Relaxed structures: Sc4AgCu2Zn

One point defect at a time was put into Sc4AgCu2Zn: Zn vacancy; Ag vacancy; Zn-on-Ag antisite. The perfect cell has 32 atoms. Its lattice was held, and the atoms relaxed.

A neutral Zn vacancy in Sc4AgCu2Zn (R-3m), 32-atom cell, relaxed in r2SCAN:
{"group": "R-3m", "cell": {"a": 9.35, "c": 22.967}, "sites": [["Ag", "3a", 0, 0, 0], ["Ag", "9e", 0, 0.5, 0], ["Cu", "6c", 0, 0, 0.2485], ["Cu", "18h", 0.0079, 0.504, 0.7494], ["Sc", "6c", 0, 0, 0.1273], ["Sc", "6c", 0, 0, 0.38], ["Sc", "18h", 0.0028, 0.5014, 0.3768], ["Sc", "18h", 0.0063, 0.5032, 0.1277], ["Zn", "9d", 0, 0.5, 0.5]]}

A neutral Zn vacancy in Sc4AgCu2Zn (R-3m), 32-atom cell, relaxed in PBEsol:
{"group": "R-3m", "cell": {"a": 9.269, "c": 22.761}, "sites": [["Ag", "3b", 0, 0, 0.5], ["Ag", "9d", 0, 0.5, 0.5], ["Cu", "6c", 0, 0, 0.2516], ["Cu", "18h", 0.0083, 0.5042, 0.2494], ["Sc", "6c", 0, 0, 0.1199], ["Sc", "6c", 0, 0, 0.3727], ["Sc", "18h", 0.0028, 0.5014, 0.8768], ["Sc", "18h", 0.0071, 0.5036, 0.6278], ["Zn", "9e", 0, 0.5, 0]]}

A neutral Zn vacancy in Sc4AgCu2Zn (R-3m), 32-atom cell, relaxed in r2SCAN+SOC:
{"group": "R-3m", "cell": {"a": 9.35, "c": 22.966}, "sites": [["Ag", "3a", 0, 0, 0], ["Ag", "9e", 0, 0.5, 0], ["Cu", "6c", 0, 0, 0.2485], ["Cu", "18h", 0.008, 0.504, 0.7494], ["Sc", "6c", 0, 0, 0.1273], ["Sc", "6c", 0, 0, 0.38], ["Sc", "18h", 0.0028, 0.5014, 0.3768], ["Sc", "18h", 0.0063, 0.5032, 0.1277], ["Zn", "9d", 0, 0.5, 0.5]]}

A neutral Ag vacancy in Sc4AgCu2Zn (R-3m), 32-atom cell, relaxed in r2SCAN:
{"group": "R-3m", "cell": {"a": 9.35, "c": 22.967}, "sites": [["Ag", "9e", 0, 0.5, 0], ["Cu", "6c", 0, 0, 0.2488], ["Cu", "18h", 0.0056, 0.5028, 0.2472], ["Sc", "6c", 0, 0, 0.1234], ["Sc", "6c", 0, 0, 0.3757], ["Sc", "18h", 0.0019, 0.5009, 0.874], ["Sc", "18h", 0.0118, 0.5059, 0.6246], ["Zn", "3b", 0, 0, 0.5], ["Zn", "9d", 0, 0.5, 0.5]]}

A neutral Ag vacancy in Sc4AgCu2Zn (R-3m), 32-atom cell, relaxed in PBEsol:
{"group": "R-3m", "cell": {"a": 9.269, "c": 22.761}, "sites": [["Ag", "9e", 0, 0.5, 0], ["Cu", "6c", 0, 0, 0.2487], ["Cu", "18h", 0.0061, 0.5031, 0.247], ["Sc", "6c", 0, 0, 0.1231], ["Sc", "6c", 0, 0, 0.3756], ["Sc", "18h", 0.0022, 0.5011, 0.8741], ["Sc", "18h", 0.0122, 0.5061, 0.6247], ["Zn", "3b", 0, 0, 0.5], ["Zn", "9d", 0, 0.5, 0.5]]}

A neutral Ag vacancy in Sc4AgCu2Zn (R-3m), 32-atom cell, relaxed in r2SCAN+SOC:
{"group": "R-3m", "cell": {"a": 9.35, "c": 22.966}, "sites": [["Ag", "9e", 0, 0.5, 0], ["Cu", "6c", 0, 0, 0.2487], ["Cu", "18h", 0.0056, 0.5028, 0.2472], ["Sc", "6c", 0, 0, 0.1234], ["Sc", "6c", 0, 0, 0.3757], ["Sc", "18h", 0.0019, 0.5009, 0.874], ["Sc", "18h", 0.0117, 0.5059, 0.6246], ["Zn", "3b", 0, 0, 0.5], ["Zn", "9d", 0, 0.5, 0.5]]}

A neutral Zn-on-Ag antisite in Sc4AgCu2Zn (R-3m), 32-atom cell, relaxed in r2SCAN:
{"group": "R-3m", "cell": {"a": 9.35, "c": 22.967}, "sites": [["Ag", "9e", 0, 0.5, 0], ["Cu", "6c", 0, 0, 0.2483], ["Cu", "18h", 0.0017, 0.5009, 0.7509], ["Sc", "6c", 0, 0, 0.1252], ["Sc", "6c", 0, 0, 0.3765], ["Sc", "18h", 0.0008, 0.5004, 0.8735], ["Sc", "18h", 0.0037, 0.5019, 0.6237], ["Zn", "3a", 0, 0, 0], ["Zn", "3b", 0, 0, 0.5], ["Zn", "9d", 0, 0.5, 0.5]]}

A neutral Zn-on-Ag antisite in Sc4AgCu2Zn (R-3m), 32-atom cell, relaxed in PBEsol:
{"group": "R-3m", "cell": {"a": 9.269, "c": 22.761}, "sites": [["Ag", "9e", 0, 0.5, 0], ["Cu", "6c", 0, 0, 0.2482], ["Cu", "18h", 0.0019, 0.501, 0.751], ["Sc", "6c", 0, 0, 0.1252], ["Sc", "6c", 0, 0, 0.3765], ["Sc", "18h", 0.0007, 0.5003, 0.8735], ["Sc", "18h", 0.0037, 0.5019, 0.6238], ["Zn", "3a", 0, 0, 0], ["Zn", "3b", 0, 0, 0.5], ["Zn", "9d", 0, 0.5, 0.5]]}

A neutral Zn-on-Ag antisite in Sc4AgCu2Zn (R-3m), 32-atom cell, relaxed in r2SCAN+SOC:
{"group": "R-3m", "cell": {"a": 9.35, "c": 22.966}, "sites": [["Ag", "9e", 0, 0.5, 0], ["Cu", "6c", 0, 0, 0.2482], ["Cu", "18h", 0.0017, 0.5009, 0.7509], ["Sc", "6c", 0, 0, 0.1252], ["Sc", "6c", 0, 0, 0.3765], ["Sc", "18h", 0.0008, 0.5004, 0.8735], ["Sc", "18h", 0.0037, 0.5018, 0.6238], ["Zn", "3a", 0, 0, 0], ["Zn", "3b", 0, 0, 0.5], ["Zn", "9d", 0, 0.5, 0.5]]}
